Relaxed structures: TiCrCl6

Sheets with different numbers of (0001) layers were taken from layered TiCrCl6, stacked as in the bulk. Each sheet stands free in vacuum, and its atoms and in-plane lattice relaxed.

A sheet of TiCrCl6 (R3), 1 layer, spin-polarized, relaxed in rev-vdW-DF2 (VASP):
8
Lattice="6.0983 0 0 -3.0492 5.2813 0 0 0 15.7104" pbc="T T F"
Cl 1.074 1.913 6.495
Cl -1.93 3.395 6.495
Cl 0.856 5.255 6.495
Ti 3.049 1.76 7.856
Cr 0 3.521 7.856
Cl -1.074 1.913 9.216
Cl 1.93 3.395 9.216
Cl -0.856 5.255 9.216

A sheet of TiCrCl6 (R3), 2 layers, spin-polarized, relaxed in rev-vdW-DF2 (VASP):
16
Lattice="6.0893 0 0 -3.0447 5.2735 0 0 0 21.4326" pbc="T T F"
Cl 1.073 1.908 6.47
Cl -1.929 3.39 6.47
Cl 0.856 5.249 6.47
Ti 3.045 1.758 7.836
Cr 0 3.516 7.829
Cl -1.063 1.897 9.187
Cl 1.933 3.405 9.187
Cl -0.871 5.245 9.187
Cl 4.113 0.139 12.245
Cl 1.108 1.642 12.245
Cl 3.913 3.493 12.245
Ti 0 0 13.603
Cr 3.045 1.758 13.602
Cl 1.974 0.15 14.964
Cl 4.973 1.634 14.964
Cl 2.188 3.489 14.964
